Computed properties of ZrMoS4 (R3m)

The starting structure is that of MoS2 (R3m), with 1/2 of the Mo replaced by Zr in one ordered arrangement.

Our DFT code relaxed the cell in r2SCAN+D3(BJ), with our DFT code's soft PAW datasets, plane waves to 500 eV, Gaussian smearing of 0.1 eV. A copy was also relaxed with the hybrid HSE06+D3(BJ) (our DFT code) and rVV10 (our DFT code).

Computing times, on virtual CPUs of a shared AMD EPYC server
Method | k-points | One run
r2SCAN+D3(BJ) (our DFT code) | 12×12×12 | 2.1 min on 1 CPU
rVV10 (our DFT code) | 12×12×12 | 98 s on 1 CPU
r2SCAN+rVV10 (VASP) | 12×12×12 | not given
MS0 (VASP) | 12×12×12 | not given
HSE06+D3(BJ) (our DFT code) | 11×11×11 | 48 s on 12 CPUs
PBEsol+DMFT (w2dynamics) | 12×12×12 | not given
One run is the wall time to compute the 6-atom cell from scratch, at fixed geometry with those k-points, plus any analysis of its bands, orbitals and charges, which differs between methods. DMFT's k-points and times are for primitive cells, which can have fewer atoms, and one run covers its bands and all the iterations of its loop.

The formation energy's elemental references include the S8 molecule. HSE06+D3(BJ) (our DFT code): In tests on layered crystals, this functional made a layer's own lattice about 1% too small, and put the layers about 3% too close. HSE06+D3(BJ) tends to make a metal's bands too wide and its moments too large, so a GGA is often nearer to measurement. The density of states is a broadened average over interpolated bands, and can be 20% or more from the value at the Fermi level itself.

The crystal is trigonal (R3m). Its primitive cell in JSON:
{"lattice_angstrom": [[-3.3623, 0.0, 0.0], [1.6811, -2.9118, 0.0], [1.6811, 0.9706, 12.1946]], "species": ["S", "S", "S", "S", "Zr", "Mo"], "fractional": [[0.5846, 0.2923, 0.8769], [0.7481, 0.374, 0.1221], [0.5789, 0.7895, 0.3684], [0.7559, 0.8779, 0.6338], [0.0009, 0.5004, 0.5013], [0.9997, 0.9999, 0.9996]]}

At 0 K, r2SCAN+D3(BJ) finds no imaginary vibration at the zone centre.

Property | Method and value
Formation energy (eV/atom) | r2SCAN+D3(BJ) gives −1.268, HSE06+D3(BJ) gives −1.252, rVV10 gives −1.154
Volume per atom (Å³) | r2SCAN+D3(BJ) gives 19.90, HSE06+D3(BJ) gives 18.60, rVV10 gives 20.44
Bulk modulus (GPa) | rVV10 gives 50
Density of states at E_F (states/eV per atom) | r2SCAN+D3(BJ) gives 0.31, HSE06+D3(BJ) gives 0.21, rVV10 gives 0.34

It has no band gap in r2SCAN+D3(BJ), and the states at the Fermi level are mainly Zr d and S p. It has none in HSE06+D3(BJ) either. The tight-binding model GFN1-xTB disagrees on the band gap, giving 0.36 eV. Dynamical mean-field theory (PBEsol+DMFT in w2dynamics; U = 3.2 eV and J = 0.53 eV on Mo d; a static U of 3 eV on S p) describes the paramagnet at 600 K. Such results depend on U and J, and some true Mott insulators stay metals. The paramagnet is a Fermi liquid. It has a mass enhancement of 1.0 and no large unscreened d moment.